Relaxed structures: Ca2Pt4ZnSn3

One point defect at a time was put into Ca2Pt4ZnSn3: Ca vacancy; Sn vacancy (5-fold site); Pt interstitial. The perfect cell has 30 atoms. Its lattice was held, and the atoms relaxed.

Ca2Pt4ZnSn3 (P-4m2), relaxed in r2SCAN:
{"group": "P-4m2", "cell": {"a": 4.419, "c": 10.961}, "sites": [["Ca", "2g", 0, 0.5, 0.746], ["Pt", "1a", 0, 0, 0], ["Pt", "1b", 0.5, 0.5, 0], ["Pt", "2g", 0, 0.5, 0.37], ["Sn", "1d", 0, 0, 0.5], ["Sn", "2g", 0, 0.5, 0.1338], ["Zn", "1c", 0.5, 0.5, 0.5]]}

Ca2Pt4ZnSn3 (P-4m2), relaxed in PBEsol:
{"group": "P-4m2", "cell": {"a": 4.309, "c": 11.246}, "sites": [["Ca", "2g", 0, 0.5, 0.7409], ["Pt", "1a", 0, 0, 0], ["Pt", "1b", 0.5, 0.5, 0], ["Pt", "2g", 0, 0.5, 0.366], ["Sn", "1d", 0, 0, 0.5], ["Sn", "2g", 0, 0.5, 0.1363], ["Zn", "1c", 0.5, 0.5, 0.5]]}

A neutral Ca vacancy in Ca2Pt4ZnSn3 (P-4m2), 30-atom cell, relaxed in r2SCAN:
29
Lattice="4.4187 4.4187 0 -8.8375 4.4187 0 0 0 10.9615" pbc="T T T"
Pt -4.419 4.419 0.048
Pt -2.209 6.628 0.045
Sn -2.095 4.31 1.417
Sn -6.742 4.527 1.417
Sn 2.209 4.419 1.634
Ca -4.469 2.265 2.74
Ca -4.368 6.572 2.74
Pt -6.518 4.349 4
Pt -2.32 4.488 4
Pt 2.209 4.419 4.209
Sn -8.741 4.432 5.402
Sn -0.097 4.406 5.402
Zn -2.213 2.258 5.468
Zn -6.625 6.58 5.468
Zn -2.209 6.628 5.505
Sn -4.419 4.419 5.559
Pt 0 2.209 6.868
Pt -0.008 6.588 6.926
Pt -4.411 6.669 6.926
Ca 2.209 4.419 8.086
Ca -6.654 4.421 8.217
Ca -2.183 4.416 8.217
Sn -4.431 2.231 9.518
Sn 0 2.209 9.472
Sn -4.406 6.606 9.518
Pt -2.207 2.103 10.94
Pt 2.207 2.316 10.94
Pt 0.108 4.42 10.929
Pt 4.311 4.417 10.929

A neutral Ca vacancy in Ca2Pt4ZnSn3 (P-4m2), 30-atom cell, relaxed in PBEsol:
29
Lattice="4.309 4.309 0 -8.618 4.309 0 0 0 11.2455" pbc="T T T"
Pt -4.309 4.309 0.116
Pt -2.155 6.464 0.11
Sn -2.032 4.194 1.539
Sn -6.586 4.424 1.539
Sn 2.155 4.309 1.599
Ca -4.357 2.208 2.87
Ca -4.262 6.41 2.87
Pt -6.384 4.255 4.114
Pt -2.234 4.363 4.114
Pt 2.155 4.309 4.175
Zn -2.164 2.163 5.612
Sn -8.577 4.32 5.55
Sn -0.041 4.298 5.55
Zn -6.455 6.455 5.612
Sn -4.309 4.309 5.693
Zn -2.155 6.464 5.663
Pt 0 2.155 7.085
Pt -0.006 6.424 7.152
Pt -4.303 6.503 7.152
Ca -6.497 4.33 8.328
Ca -2.121 4.288 8.328
Ca 2.155 4.309 8.311
Sn -4.361 2.213 9.739
Sn 0 2.155 9.683
Sn -4.257 6.405 9.739
Pt -2.165 2.101 11.196
Pt 2.165 2.208 11.196
Pt 0.057 4.321 11.188
Pt 4.252 4.297 11.188

A neutral Sn vacancy (5-fold site) in Ca2Pt4ZnSn3 (P-4m2), 30-atom cell, relaxed in r2SCAN:
29
Lattice="4.4187 4.4187 0 -8.8375 4.4187 0 0 0 10.9615" pbc="T T T"
Pt -4.419 4.419 0.226
Sn 2.209 4.419 1.201
Sn -2.159 4.31 1.441
Sn -6.678 4.527 1.441
Ca 0 2.209 2.843
Ca -4.344 6.606 2.784
Ca -0.075 6.65 2.784
Pt 2.209 4.419 3.857
Pt -6.659 4.418 4.074
Pt -2.178 4.42 4.074
Zn -2.229 2.181 5.458
Zn 2.229 2.238 5.458
Sn 4.336 4.348 5.496
Sn -4.419 4.419 5.545
Sn 0.083 4.489 5.496
Zn -2.209 6.628 5.555
Pt 0 2.209 6.809
Pt -4.378 2.228 7.046
Pt -4.46 6.609 7.046
Ca -6.826 4.377 8.266
Ca 2.209 4.419 8.345
Ca -2.011 4.461 8.266
Sn -4.102 2.327 9.675
Sn -4.735 6.511 9.675
Pt -1.485 2.155 10.748
Pt 1.485 2.263 10.748
Pt -8.748 4.381 10.783
Pt -0.089 4.456 10.783
Pt -2.209 6.628 10.957

A neutral Sn vacancy (5-fold site) in Ca2Pt4ZnSn3 (P-4m2), 30-atom cell, relaxed in PBEsol:
29
Lattice="4.309 4.309 0 -8.618 4.309 0 0 0 11.2455" pbc="T T T"
Pt -2.155 6.464 0.145
Pt -4.309 4.309 0.153
Sn 2.155 4.309 1.36
Sn -2.055 4.2 1.494
Sn -6.563 4.418 1.494
Ca -4.368 2.207 2.889
Ca -4.25 6.411 2.889
Ca 0 2.155 3.015
Pt 2.155 4.309 3.987
Pt -6.49 4.325 4.124
Pt -2.128 4.293 4.124
Zn -2.184 2.13 5.64
Sn 0.054 4.369 5.647
Zn -6.434 6.488 5.64
Sn -4.363 8.558 5.647
Sn -4.309 4.309 5.659
Zn -2.155 6.464 5.671
Pt 0 2.155 7.059
Pt -4.318 2.18 7.231
Pt -4.3 6.438 7.231
Ca -2.019 4.177 8.443
Ca -6.599 4.441 8.443
Ca 2.155 4.309 8.512
Sn -4.289 2.151 9.848
Sn -4.329 6.467 9.848
Pt -0.007 0.226 11.012
Pt -1.898 2.14 10.999
Pt 1.898 2.169 10.999
Pt 0.007 4.083 11.012

A neutral Pt interstitial in Ca2Pt4ZnSn3 (P-4m2), 30-atom cell, relaxed in r2SCAN:
31
Lattice="4.4187 4.4187 0 -8.8375 4.4187 0 0 0 10.9615" pbc="T T T"
Sn -6.699 4.419 1.401
Sn -2.279 4.443 1.44
Sn 2.137 4.395 1.44
Ca -4.393 2.234 2.538
Ca -0.168 2.185 2.538
Ca -4.49 6.628 2.726
Pt -2.315 4.177 4.027
Pt -6.699 4.419 3.972
Pt 2.172 4.66 4.027
Zn 1.777 2.303 4.828
Zn -1.92 6.535 4.828
Sn -0.071 4.419 5.487
Sn -4.509 4.507 5.566
Sn -4.471 8.749 5.566
Zn -2.281 2.209 5.731
Pt 0.121 2.192 6.923
Pt -3.16 6.561 6.929
Pt -0.264 6.645 6.923
Pt -5.82 6.695 6.929
Ca -2.196 4.222 8.307
Ca 2.053 4.616 8.307
Ca -6.699 4.419 8.42
Sn -4.49 6.628 9.269
Sn -0.001 2.175 9.538
Sn -0.142 6.663 9.538
Pt 4.328 4.33 10.895
Pt -0.071 4.419 10.946
Pt -4.47 4.508 10.895
Pt -2.281 2.209 10.951
Pt -6.584 6.627 10.952
Pt -2.396 6.629 10.952

A neutral Pt interstitial in Ca2Pt4ZnSn3 (P-4m2), 30-atom cell, relaxed in PBEsol:
31
Lattice="4.309 4.309 0 -8.618 4.309 0 0 0 11.2455" pbc="T T T"
Pt -0.07 4.309 0.027
Sn -6.533 4.309 1.451
Sn -2.259 4.293 1.512
Sn 2.12 4.325 1.512
Ca -0.095 2.166 2.634
Ca -0.044 6.452 2.634
Ca -4.379 6.464 2.815
Pt -6.533 4.309 4.023
Pt -2.255 3.955 4.093
Pt 2.116 4.663 4.093
Zn 1.805 2.294 4.953
Zn -1.944 6.324 4.953
Sn -0.07 4.309 5.622
Sn -4.414 4.394 5.698
Sn -4.343 8.533 5.698
Zn -2.224 2.155 5.952
Pt 0.138 2.142 7.128
Pt -3.067 6.402 7.127
Pt -5.69 6.525 7.127
Pt -0.277 6.476 7.128
Ca -2.163 4.1 8.498
Ca 2.024 4.518 8.498
Ca -6.533 4.309 8.652
Sn -4.379 6.464 9.501
Sn 0.006 2.151 9.739
Sn -0.145 6.467 9.739
Pt -2.224 2.155 11.194
Pt 2.176 2.181 11.243
Pt 4.235 4.239 11.155
Pt -4.374 4.379 11.155
Pt -2.315 6.437 11.243
